Computed properties of SrGeAs2 (P3m1)

SrGeAs2 was modelled from PbGeN2 (P3m1; itself made from GaN by substitution) by replacing N by As, then replacing Pb by Sr.

How was it computed?
Structure relaxed by PBE+D3(BJ) in the program VASP. Also run on that structure: r2SCAN+D3(BJ) (GPAW).

Computing times, on virtual CPUs of a shared server
Method | k-points | One run
PBE+D3(BJ) (VASP) | 11×11×4 | not given
r2SCAN+D3(BJ) (GPAW) | 11×11×4 | 2.6 min on 2 CPUs
One run is the wall time to compute the 4-atom cell from scratch, at fixed geometry with those k-points, plus any analysis of its bands, orbitals and charges, which differs between methods.

A machine-learned potential finds that this structure, once disturbed, distorts and gains at least 221 meV per atom. The density of states is a broadened average over interpolated bands, and can be 20% or more from the value at the Fermi level itself. The Fermi velocity is from interpolated bands, which at times puts it 10 to 20% too low.

What does the calculation predict?
Property | Method and value
Formation energy (eV/atom) | PBE+D3(BJ) gives −0.108
Volume per atom (Å³) | PBE+D3(BJ) gives 31.16
Density of states at E_F (states/eV per atom) | PBE+D3(BJ) gives 0.64, r2SCAN+D3(BJ) gives 0.47
Mean Fermi velocity (10⁵ m/s) | PBE+D3(BJ) gives 1.9, r2SCAN+D3(BJ) gives 1.9

It has no band gap in PBE+D3(BJ), and the states at the Fermi level are mainly As p.

Where are the atoms?
data_SrGeAs2
_symmetry_space_group_name_H-M 'P3m1'
_symmetry_Int_Tables_number 156
_cell_length_a 4.239
_cell_length_b 4.239
_cell_length_c 8.007
_cell_angle_alpha 90
_cell_angle_beta 90
_cell_angle_gamma 120
loop_
_atom_site_label
_atom_site_fract_x
_atom_site_fract_y
_atom_site_fract_z
As1 0.3333 0.6667 0.9028
As2 0 0 0.3158
Ge1 0 0 0.0253
Sr1 0.3333 0.6667 0.5062